Hexagonal In3BO3 from first principles

This crystal was built from Tl3BO3 (P63/m) by replacing Tl by In.

How was it computed?
The geometry is from r2SCAN (500 eV cutoff) under symmetry constraints. Values from PBEsol and the machine-learned potential MACE-MPA-0+D3(BJ) follow a separate relaxation.

Computing times, on virtual CPUs of a shared Intel Xeon server
Method | k-points | One run
r2SCAN | 4×4×8 | 2.4 min on 1 CPU
PBEsol | 4×4×8 | 56 s on 1 CPU
r2SCAN+D3(BJ)-ATM | 4×4×8 | 66 s on 1 CPU
MACE-MPA-0+D3(BJ) | n/a | 1.1 s on 1 CPU
One run is the wall time to compute the 14-atom cell from scratch, at fixed geometry with those k-points, plus any analysis of its bands, orbitals and charges, which differs between methods.

Where are the atoms?
The crystal is hexagonal (P63/m). Its primitive cell in POSCAR format:
In3BO3
1.0
8.7403 0 0
-4.3701 7.5693 0
0 0 3.6258
B O In
2 6 6
Direct
0.3333 0.6667 0.25
0.6667 0.3333 0.75
0.1512 0.5873 0.25
0.8488 0.4127 0.75
0.5639 0.1512 0.75
0.4361 0.8488 0.25
0.4127 0.5639 0.25
0.5873 0.4361 0.75
0.334 0.0403 0.25
0.666 0.9597 0.75
0.2937 0.334 0.75
0.7063 0.666 0.25
0.9597 0.2937 0.25
0.0403 0.7063 0.75

What is known of its stability?
At 0 K, PBEsol finds no imaginary vibration at the zone centre, though MACE-MPA-0+D3(BJ) finds it unstable, with imaginary vibration at the zone centre (down to 29i cm⁻¹).

What does the calculation predict?
Property | r2SCAN | PBEsol | MACE-MPA-0+D3(BJ)
Formation energy (eV/atom) | −1.482 | −1.363 | −1.489
Volume per atom (Å³) | 17.13 | 16.67 | 17.08
Bulk modulus (GPa) | n/a | 9 | n/a
Shear modulus (GPa) | n/a | 9 | n/a
Debye temperature from elasticity (K) | n/a | 163 | n/a
Highest TO phonon at Γ (cm⁻¹) | n/a | 1213 | 1099

It has no band gap in r2SCAN.